IrAgIn2 (Pmmm)

IrAgIn2 was derived from IrRhIn2 (Pmmm) by replacing Rh by Ag.

Method
The geometry is from r2SCAN (500 eV cutoff) under symmetry constraints. Values from PBEsol follow a separate relaxation.

Computing times, on virtual CPUs of a shared AMD EPYC server
Method | k-points | One run
r2SCAN | 12×11×6 | 55 s on 1 CPU
PBEsol | 12×11×6 | 44 s on 1 CPU
HSE06 | 10×9×5 | 45 s on 4 CPUs
One run is the wall time to compute the 4-atom cell from scratch, at fixed geometry with those k-points, plus any analysis of its bands, orbitals and charges, which differs between methods.

A machine-learned potential finds that this structure, once disturbed, distorts and gains at least 9 meV per atom. The plasma energy is the unscreened one, from the bands' slopes on the Fermi surface, which was sampled on a fine grid of its own, and not on the k-mesh. It is not the plasmon's energy, which is shifted by transitions between bands. Among metals that have been measured, Drude fits to optical data mostly come within 10% of such values for simple and noble metals. They are up to about 40% lower for transition metals and their compounds, and lower still for strongly correlated ones. The mean over directions is a root mean square. Spin-orbit coupling can matter with Ir: in tests on metals with 5d elements, it lowered the plasma energy by 5% typically and 17% at most. The product ρλ of resistivity and mean free path follows from the Fermi surface alone, which was sampled on a fine grid of its own, and not on the k-mesh. It assumes one mean free path λ for all electrons, and gives neither ρ nor λ by itself. The smaller it is, the less resistivity a thin film's or wire's surfaces add. As a guide to real films it is rough: among metals that have been measured, fits to resistivity against thickness match it for some, and are larger for most, at times tenfold. The mean over directions is a harmonic one. Spin-orbit coupling can matter with Ir: in tests on W and Pt, it raised ρλ by 10 to 25%.

Structure
data_IrAgIn2
_symmetry_space_group_name_H-M 'Pmmm'
_symmetry_Int_Tables_number 47
_cell_length_a 3.078
_cell_length_b 3.721
_cell_length_c 6.37
_cell_angle_alpha 90
_cell_angle_beta 90
_cell_angle_gamma 90
loop_
_atom_site_label
_atom_site_fract_x
_atom_site_fract_y
_atom_site_fract_z
Ag1 0 0 0
In1 0.5 0.5 0.2669
Ir1 0 0 0.5

Properties
Formation energy (eV/atom): r2SCAN gives −0.032, PBEsol gives 0.009
Volume per atom (Å³): r2SCAN gives 18.24, PBEsol gives 17.87
Drude plasma energy (mean over directions), in eV: r2SCAN gives 6.00, PBEsol gives 5.82
Resistivity times mean free path, ρλ (mean over directions), in 10⁻¹⁶ Ω m²: r2SCAN gives 12.5, PBEsol gives 12.4

It has no band gap in r2SCAN. It has none in HSE06 either.

Stability
At 0 K, PBEsol finds no imaginary vibration at the zone centre, though the machine-learned potential PET-MAD-S 1.6 finds a vibration that is very soft or unstable.